Relaxed structures: MnO2

Films of MnO2 with (001) faces were cut to different thicknesses. Each has the bulk's composition, and bare surfaces. The in-plane lattice was held at the bulk's, and all atoms relaxed.

MnO2 (Fd-3m), spin-polarized, not the ground state, relaxed in HSE06:
{"group": "Fd-3m", "origin": 2, "cell": {"a": 8.029}, "sites": [["Mn", "16c", 0, 0, 0], ["O", "32e", 0.0151, 0.0151, 0.2349]]}

The (001) surface of MnO2 (Fd-3m), 4.0 Å film, spin-polarized, not the ground state, relaxed in HSE06:
12
Lattice="5.6774 0 0 0 5.6774 0 0 0 15.2275" pbc="T T F"
O 2.839 1.665 6.518
O 2.839 4.012 6.518
O 0 1.587 6.712
Mn 1.523 2.839 6.737
Mn 4.155 2.839 6.737
O 0 4.09 6.712
Mn 0 1.316 8.491
O 1.252 2.839 8.515
O 4.426 2.839 8.515
Mn 0 4.362 8.491
O 1.174 0 8.71
O 4.504 0 8.71

The (001) surface of MnO2 (Fd-3m), 4.0 Å film, spin-polarized, not the ground state, relaxed in PBEsol:
12
Lattice="5.6645 0 0 0 5.6645 0 0 0 15.2275" pbc="T T F"
O 2.832 1.649 6.533
O 2.832 4.016 6.533
O 0 1.585 6.698
Mn 1.513 2.832 6.735
Mn 4.152 2.832 6.735
O 0 4.079 6.698
Mn 0 1.32 8.493
O 1.247 2.832 8.529
O 4.418 2.832 8.529
Mn 0 4.345 8.493
O 1.183 0 8.695
O 4.481 0 8.695

The (001) surface of MnO2 (Fd-3m), 4.0 Å film, spin-polarized, not the ground state, relaxed in r2SCAN:
12
Lattice="5.6799 0 0 0 5.6799 0 0 0 15.2275" pbc="T T F"
O 2.84 1.654 6.528
O 2.84 4.026 6.528
O 0 1.584 6.703
Mn 1.52 2.84 6.733
Mn 4.159 2.84 6.733
O 0 4.096 6.703
Mn 0 1.32 8.494
O 1.256 2.84 8.524
O 4.424 2.84 8.524
Mn 0 4.36 8.494
O 1.186 0 8.7
O 4.494 0 8.7

The (001) surface of MnO2 (Fd-3m), 4.0 Å film, spin-polarized, not the ground state, relaxed in r2SCAN+rVV10:
12
Lattice="5.6542 0 0 0 5.6542 0 0 0 15.2275" pbc="T T F"
O 2.827 1.638 6.526
O 2.827 4.016 6.526
O 0 1.57 6.705
Mn 1.512 2.827 6.731
Mn 4.142 2.827 6.731
O 0 4.084 6.705
Mn 0 1.315 8.497
O 1.257 2.827 8.523
O 4.397 2.827 8.523
Mn 0 4.339 8.497
O 1.189 0 8.702
O 4.465 0 8.702

The (001) surface of MnO2 (Fd-3m), 6.0 Å film, spin-polarized, not the ground state, relaxed in HSE06:
18
Lattice="5.6774 0 0 0 5.6774 0 0 0 17.2302" pbc="T T F"
O 2.839 1.668 6.519
O 2.839 4.009 6.519
O 0 1.595 6.749
Mn 1.504 2.839 6.725
Mn 4.174 2.839 6.725
O 0 4.082 6.749
O 1.259 2.839 8.526
O 4.418 2.839 8.526
Mn 0 1.419 8.615
Mn 0 4.258 8.615
O 1.259 0 8.704
O 4.418 0 8.704
Mn 1.504 0 10.506
Mn 4.174 0 10.506
O 0 1.243 10.481
O 0 4.434 10.481
O 2.839 1.171 10.711
O 2.839 4.507 10.711

The (001) surface of MnO2 (Fd-3m), 6.0 Å film, spin-polarized, not the ground state, relaxed in PBEsol:
18
Lattice="5.6645 0 0 0 5.6645 0 0 0 17.2302" pbc="T T F"
O 2.832 1.652 6.527
O 2.832 4.013 6.527
O 0 1.587 6.741
Mn 1.498 2.832 6.73
Mn 4.166 2.832 6.73
O 0 4.078 6.741
O 1.267 2.832 8.533
O 4.397 2.832 8.533
Mn 0 1.416 8.615
Mn 0 4.248 8.615
O 1.267 0 8.697
O 4.397 0 8.697
Mn 1.498 0 10.5
Mn 4.166 0 10.5
O 0 1.245 10.489
O 0 4.419 10.489
O 2.832 1.181 10.703
O 2.832 4.484 10.703

The (001) surface of MnO2 (Fd-3m), 6.0 Å film, spin-polarized, not the ground state, relaxed in r2SCAN:
18
Lattice="5.6799 0 0 0 5.6799 0 0 0 17.2302" pbc="T T F"
O 2.84 1.656 6.526
O 2.84 4.024 6.526
O 0 1.589 6.74
Mn 1.504 2.84 6.723
Mn 4.176 2.84 6.723
O 0 4.091 6.74
O 1.271 2.84 8.533
O 4.409 2.84 8.533
Mn 0 1.42 8.615
Mn 0 4.26 8.615
O 1.271 0 8.697
O 4.409 0 8.697
Mn 1.504 0 10.507
Mn 4.176 0 10.507
O 0 1.251 10.49
O 0 4.429 10.49
O 2.84 1.184 10.704
O 2.84 4.496 10.704

The (001) surface of MnO2 (Fd-3m), 6.0 Å film, spin-polarized, not the ground state, relaxed in r2SCAN+rVV10:
18
Lattice="5.6542 0 0 0 5.6542 0 0 0 17.2302" pbc="T T F"
O 2.827 1.64 6.528
O 2.827 4.014 6.528
O 0 1.575 6.741
Mn 1.496 2.827 6.723
Mn 4.158 2.827 6.723
O 0 4.079 6.741
O 1.272 2.827 8.534
O 4.382 2.827 8.534
Mn 0 1.414 8.615
Mn 0 4.241 8.615
O 1.272 0 8.697
O 4.382 0 8.697
Mn 1.496 0 10.507
Mn 4.158 0 10.507
O 0 1.252 10.489
O 0 4.402 10.489
O 2.827 1.187 10.702
O 2.827 4.467 10.702

The (001) surface of MnO2 (Fd-3m), 8.0 Å film, spin-polarized, not the ground state, relaxed in HSE06:
24
Lattice="5.6774 0 0 0 5.6774 0 0 0 19.2329" pbc="T T F"
O 2.839 1.668 6.515
O 2.839 4.009 6.515
O 0 1.592 6.744
Mn 1.506 2.839 6.723
Mn 4.171 2.839 6.723
O 0 4.086 6.744
O 1.258 2.839 8.519
O 4.419 2.839 8.519
Mn 0 1.396 8.592
Mn 0 4.281 8.592
O 1.247 0 8.731
O 4.431 0 8.731
O 0 1.247 10.502
O 0 4.431 10.502
Mn 1.396 0 10.641
Mn 4.281 0 10.641
O 2.839 1.258 10.714
O 2.839 4.419 10.714
O 1.592 0 12.489
O 4.086 0 12.489
Mn 2.839 1.506 12.51
Mn 2.839 4.171 12.51
O 1.668 2.839 12.718
O 4.009 2.839 12.718

The (001) surface of MnO2 (Fd-3m), 8.0 Å film, spin-polarized, not the ground state, relaxed in PBEsol:
24
Lattice="5.6645 0 0 0 5.6645 0 0 0 19.2329" pbc="T T F"
O 2.832 1.652 6.53
O 2.832 4.012 6.53
O 0 1.585 6.738
Mn 1.499 2.832 6.732
Mn 4.165 2.832 6.732
O 0 4.079 6.738
O 1.263 2.832 8.531
O 4.401 2.832 8.531
Mn 0 1.396 8.601
Mn 0 4.269 8.601
O 1.258 0 8.726
O 4.406 0 8.726
O 0 1.258 10.507
O 0 4.406 10.507
Mn 1.396 0 10.632
Mn 4.269 0 10.632
O 2.832 1.263 10.702
O 2.832 4.401 10.702
O 1.585 0 12.495
O 4.079 0 12.495
Mn 2.832 1.499 12.5
Mn 2.832 4.165 12.5
O 1.652 2.832 12.703
O 4.012 2.832 12.703

The (001) surface of MnO2 (Fd-3m), 8.0 Å film, spin-polarized, not the ground state, relaxed in r2SCAN:
24
Lattice="5.6799 0 0 0 5.6799 0 0 0 19.2329" pbc="T T F"
O 2.84 1.656 6.523
O 2.84 4.023 6.523
O 0 1.587 6.734
Mn 1.506 2.84 6.72
Mn 4.174 2.84 6.72
O 0 4.093 6.734
O 1.268 2.84 8.526
O 4.412 2.84 8.526
Mn 0 1.399 8.594
Mn 0 4.281 8.594
O 1.26 0 8.724
O 4.42 0 8.724
O 0 1.26 10.509
O 0 4.42 10.509
Mn 1.399 0 10.639
Mn 4.281 0 10.639
O 2.84 1.268 10.707
O 2.84 4.412 10.707
O 1.587 0 12.499
O 4.093 0 12.499
Mn 2.84 1.506 12.512
Mn 2.84 4.174 12.512
O 1.656 2.84 12.71
O 4.023 2.84 12.71

The (001) surface of MnO2 (Fd-3m), 8.0 Å film, spin-polarized, not the ground state, relaxed in r2SCAN+rVV10:
24
Lattice="5.6542 0 0 0 5.6542 0 0 0 19.2329" pbc="T T F"
O 2.827 1.64 6.53
O 2.827 4.014 6.53
O 0 1.573 6.737
Mn 1.498 2.827 6.724
Mn 4.156 2.827 6.724
O 0 4.081 6.737
O 1.27 2.827 8.531
O 4.384 2.827 8.531
Mn 0 1.393 8.597
Mn 0 4.261 8.597
O 1.262 0 8.724
O 4.392 0 8.724
O 0 1.262 10.508
O 0 4.392 10.508
Mn 1.393 0 10.636
Mn 4.261 0 10.636
O 2.827 1.27 10.702
O 2.827 4.384 10.702
O 1.573 0 12.496
O 4.081 0 12.496
Mn 2.827 1.498 12.509
Mn 2.827 4.156 12.509
O 1.64 2.827 12.703
O 4.014 2.827 12.703
